Relaxed structures: Cd4STe3

In Cd4STe3, one S atom in 4 was replaced by As or Se. All runs used one cell of 32 atoms, in which the atoms and the lattice relaxed.

As substituting for S in Cd4STe3 (Amm2), 1 in 4, relaxed in r2SCAN:
{"group": "Imm2", "cell": {"a": 8.976, "b": 18.068, "c": 12.905}, "sites": [["As", "2a", 0, 0, 0.1204], ["Cd", "4c", 0.2273, 0, 0.2469], ["Cd", "4c", 0.2319, 0.5, 0.2435], ["Cd", "4d", 0, 0.124, 0.0142], ["Cd", "4d", 0, 0.1258, 0.4995], ["Cd", "4d", 0, 0.3746, 0.0197], ["Cd", "4d", 0, 0.3767, 0.4978], ["Cd", "8e", 0.2302, 0.2483, 0.2413], ["S", "2b", 0, 0.5, 0.1244], ["S", "4d", 0, 0.2498, 0.1223], ["Te", "2a", 0, 0, 0.6265], ["Te", "2b", 0, 0.5, 0.6294], ["Te", "4d", 0, 0.2515, 0.6265], ["Te", "8e", 0.2438, 0.3746, 0.8769], ["Te", "8e", 0.2476, 0.1265, 0.8714]]}

As substituting for S in Cd4STe3 (Amm2), 1 in 4, relaxed in PBEsol:
{"group": "Imm2", "cell": {"a": 8.882, "b": 17.881, "c": 12.774}, "sites": [["As", "2a", 0, 0, 0.1202], ["Cd", "4c", 0.2278, 0, 0.247], ["Cd", "4c", 0.2319, 0.5, 0.2436], ["Cd", "4d", 0, 0.1245, 0.014], ["Cd", "4d", 0, 0.1257, 0.4994], ["Cd", "4d", 0, 0.3746, 0.0199], ["Cd", "4d", 0, 0.3768, 0.4979], ["Cd", "8e", 0.2301, 0.2483, 0.2413], ["S", "2b", 0, 0.5, 0.1245], ["S", "4d", 0, 0.2497, 0.1222], ["Te", "2a", 0, 0, 0.6265], ["Te", "2b", 0, 0.5, 0.6297], ["Te", "4d", 0, 0.2515, 0.6265], ["Te", "8e", 0.2434, 0.3746, 0.8768], ["Te", "8e", 0.2473, 0.1266, 0.8715]]}

As substituting for S in Cd4STe3 (Amm2), 1 in 4, relaxed in HSE06:
{"group": "Imm2", "cell": {"a": 8.961, "b": 18.12, "c": 12.941}, "sites": [["As", "2a", 0, 0, 0.1195], ["Cd", "4c", 0.2284, 0, 0.2489], ["Cd", "4c", 0.2326, 0.5, 0.2435], ["Cd", "4d", 0, 0.1249, 0.0139], ["Cd", "4d", 0, 0.1257, 0.5], ["Cd", "4d", 0, 0.3748, 0.0193], ["Cd", "4d", 0, 0.3758, 0.4976], ["Cd", "8e", 0.2308, 0.2487, 0.2417], ["S", "2b", 0, 0.5, 0.1247], ["S", "4d", 0, 0.2503, 0.1228], ["Te", "2a", 0, 0, 0.6259], ["Te", "2b", 0, 0.5, 0.6277], ["Te", "4d", 0, 0.2513, 0.6261], ["Te", "8e", 0.2441, 0.3743, 0.8765], ["Te", "8e", 0.2475, 0.1263, 0.8714]]}

Se substituting for S in Cd4STe3 (Amm2), 1 in 4, relaxed in r2SCAN:
{"group": "Imm2", "cell": {"a": 9.072, "b": 18.115, "c": 12.787}, "sites": [["Cd", "4c", 0.232, 0.5, 0.2423], ["Cd", "4c", 0.2383, 0, 0.2468], ["Cd", "4d", 0, 0.125, 0.5001], ["Cd", "4d", 0, 0.1291, 0.0099], ["Cd", "4d", 0, 0.3747, 0.4993], ["Cd", "4d", 0, 0.3752, 0.0162], ["Cd", "8e", 0.2315, 0.2493, 0.2419], ["S", "2b", 0, 0.5, 0.124], ["S", "4d", 0, 0.2505, 0.1235], ["Se", "2a", 0, 0, 0.1224], ["Te", "2a", 0, 0, 0.628], ["Te", "2b", 0, 0.5, 0.627], ["Te", "4d", 0, 0.2503, 0.628], ["Te", "8e", 0.2463, 0.3743, 0.8766], ["Te", "8e", 0.2488, 0.1256, 0.8731]]}

Se substituting for S in Cd4STe3 (Amm2), 1 in 4, relaxed in PBEsol:
{"group": "Imm2", "cell": {"a": 8.982, "b": 17.93, "c": 12.66}, "sites": [["Cd", "4c", 0.2319, 0.5, 0.2423], ["Cd", "4c", 0.2384, 0, 0.2468], ["Cd", "4d", 0, 0.125, 0.4999], ["Cd", "4d", 0, 0.1292, 0.01], ["Cd", "4d", 0, 0.3747, 0.4993], ["Cd", "4d", 0, 0.3752, 0.0163], ["Cd", "8e", 0.2314, 0.2493, 0.2419], ["S", "2b", 0, 0.5, 0.1239], ["S", "4d", 0, 0.2505, 0.1235], ["Se", "2a", 0, 0, 0.1223], ["Te", "2a", 0, 0, 0.6281], ["Te", "2b", 0, 0.5, 0.627], ["Te", "4d", 0, 0.2502, 0.6282], ["Te", "8e", 0.246, 0.3743, 0.8766], ["Te", "8e", 0.2486, 0.1256, 0.8731]]}

Se substituting for S in Cd4STe3 (Amm2), 1 in 4, relaxed in HSE06:
{"group": "Imm2", "cell": {"a": 9.076, "b": 18.124, "c": 12.812}, "sites": [["Cd", "4c", 0.2323, 0.5, 0.2425], ["Cd", "4c", 0.2387, 0, 0.2468], ["Cd", "4d", 0, 0.125, 0.5], ["Cd", "4d", 0, 0.1291, 0.0098], ["Cd", "4d", 0, 0.3747, 0.4993], ["Cd", "4d", 0, 0.3752, 0.0157], ["Cd", "8e", 0.2319, 0.2493, 0.2421], ["S", "2b", 0, 0.5, 0.1243], ["S", "4d", 0, 0.2505, 0.1238], ["Se", "2a", 0, 0, 0.1227], ["Te", "2a", 0, 0, 0.6278], ["Te", "2b", 0, 0.5, 0.6269], ["Te", "4d", 0, 0.2502, 0.6278], ["Te", "8e", 0.2465, 0.3743, 0.8766], ["Te", "8e", 0.2489, 0.1256, 0.8732]]}
